Relaxed structures: ZrTe3

In ZrTe3, a fraction x of the Zr atoms was replaced by Ti. Every composition used one cell of 16 atoms with 4 of these sites, and the atoms and the lattice relaxed.

ZrTe3 (P21/m), relaxed in rVV10:
{"group": "P2_1/m", "cell": {"a": 6.014, "b": 3.975, "c": 10.315, "beta": 97.15}, "sites": [["Te", "2e", 0.0639, 0.75, 0.8317], ["Te", "2e", 0.2626, 0.25, 0.5533], ["Te", "2e", 0.4148, 0.25, 0.1626], ["Zr", "2e", 0.2138, 0.75, 0.3321]]}

Zr3TiTe12 (Cm), relaxed in rVV10:
{"group": "Cm", "cell": {"a": 12.016, "b": 7.87, "c": 11.205, "beta": 114.78}, "sites": [["Te", "2a", 0.2418, 0, 0.1665], ["Te", "2a", 0.2439, 0.5, 0.1695], ["Te", "2a", 0.2697, 0.5, 0.5554], ["Te", "2a", 0.2716, 0, 0.5552], ["Te", "2a", 0.4983, 0, 0.1602], ["Te", "2a", 0.4985, 0.5, 0.1629], ["Te", "4b", 0.0084, 0.2576, 0.8283], ["Te", "4b", 0.2477, 0.2572, 0.8347], ["Te", "4b", 0.4817, 0.2432, 0.4517], ["Ti", "2a", 0.0659, 0.5, 0.6684], ["Zr", "2a", 0.0655, 0, 0.6678], ["Zr", "4b", 0.1845, 0.25, 0.3324]]}

ZrTiTe6 (P-1), relaxed in rVV10:
{"group": "P-1", "cell": {"a": 7.146, "b": 7.161, "c": 10.913, "alpha": 95.45, "beta": 107.05, "gamma": 114.08}, "sites": [["Te", "2i", 0.0376, 0.7767, 0.5501], ["Te", "2i", 0.0769, 0.4918, 0.8339], ["Te", "2i", 0.1715, 0.2352, 0.1728], ["Te", "2i", 0.3147, 0.2526, 0.8305], ["Te", "2i", 0.4062, 0.994, 0.1631], ["Te", "2i", 0.4747, 0.739, 0.4496], ["Ti", "2i", 0.1477, 0.9337, 0.3316], ["Zr", "2i", 0.3518, 0.5658, 0.6675]]}

ZrTi3Te12 (Cm), relaxed in rVV10:
{"group": "Cm", "cell": {"a": 12.01, "b": 7.686, "c": 11.12, "beta": 115.3}, "sites": [["Te", "2a", 0.0011, 0.5, 0.1658], ["Te", "2a", 0.0012, 0, 0.169], ["Te", "2a", 0.2383, 0, 0.1729], ["Te", "2a", 0.2409, 0.5, 0.1763], ["Te", "2a", 0.2662, 0.5, 0.545], ["Te", "2a", 0.2673, 0, 0.5447], ["Te", "4b", 0.0093, 0.2571, 0.8295], ["Te", "4b", 0.2527, 0.2567, 0.8363], ["Te", "4b", 0.4809, 0.2428, 0.4476], ["Ti", "2a", 0.068, 0.5, 0.6687], ["Ti", "4b", 0.1821, 0.2499, 0.3316], ["Zr", "2a", 0.067, 0, 0.6673]]}

TiTe3 (P21/m), relaxed in rVV10:
{"group": "P2_1/m", "cell": {"a": 6.007, "b": 3.793, "c": 10.088, "beta": 98.19}, "sites": [["Te", "2e", 0.0628, 0.75, 0.824], ["Te", "2e", 0.267, 0.25, 0.5468], ["Te", "2e", 0.4093, 0.25, 0.1646], ["Ti", "2e", 0.2186, 0.75, 0.3315]]}
